Relaxed structures: Nd2Sn2O7

In Nd2Sn2O7, one O atom in 28 (next to 4 Nd) was replaced by N or S. All runs used one cell of 44 atoms, in which the atoms and the lattice relaxed.

Nd2Sn2O7 (Fd-3m), spin-polarized, relaxed in HSE06 (our DFT code):
{"group": "Fd-3m", "origin": 2, "cell": {"a": 10.563}, "sites": [["Nd", "16c", 0, 0, 0], ["O", "8a", 0.125, 0.125, 0.125], ["O", "48f", 0.0829, 0.375, 0.875], ["Sn", "16d", 0, 0, 0.5]]}

S substituting for O (next to 4 Nd) in Nd2Sn2O7 (Fd-3m), 1 in 28, spin-polarized, relaxed in PBEsol (our DFT code):
{"group": "P-4m2", "cell": {"a": 7.518, "c": 10.637}, "sites": [["Nd", "4j", 0, 0.267, 0.8628], ["Nd", "4k", 0.2536, 0.5, 0.6211], ["O", "1c", 0.5, 0.5, 0.5], ["O", "2e", 0, 0, 0.2949], ["O", "2f", 0.5, 0.5, 0.213], ["O", "2g", 0, 0.5, 0.0368], ["O", "2g", 0, 0.5, 0.4577], ["O", "2g", 0, 0.5, 0.7353], ["O", "4h", 0.2933, 0.2933, 0], ["O", "4i", 0.2113, 0.2113, 0.5], ["O", "8l", 0.2116, 0.2901, 0.251], ["S", "1a", 0, 0, 0], ["Sn", "4j", 0, 0.2502, 0.375], ["Sn", "4k", 0.2508, 0.5, 0.1243]]}

S substituting for O (next to 4 Nd) in Nd2Sn2O7 (Fd-3m), 1 in 28, spin-polarized, relaxed in r2SCAN (VASP):
{"group": "P-4m2", "cell": {"a": 7.553, "c": 10.686}, "sites": [["Nd", "4j", 0, 0.2671, 0.8627], ["Nd", "4k", 0.2537, 0.5, 0.621], ["O", "1c", 0.5, 0.5, 0.5], ["O", "2e", 0, 0, 0.2975], ["O", "2f", 0.5, 0.5, 0.2114], ["O", "2g", 0, 0.5, 0.0388], ["O", "2g", 0, 0.5, 0.4556], ["O", "2g", 0, 0.5, 0.7347], ["O", "4h", 0.2957, 0.2957, 0], ["O", "4i", 0.2095, 0.2095, 0.5], ["O", "8l", 0.2095, 0.2921, 0.2509], ["S", "1a", 0, 0, 0], ["Sn", "4j", 0, 0.2503, 0.375], ["Sn", "4k", 0.2509, 0.5, 0.1243]]}
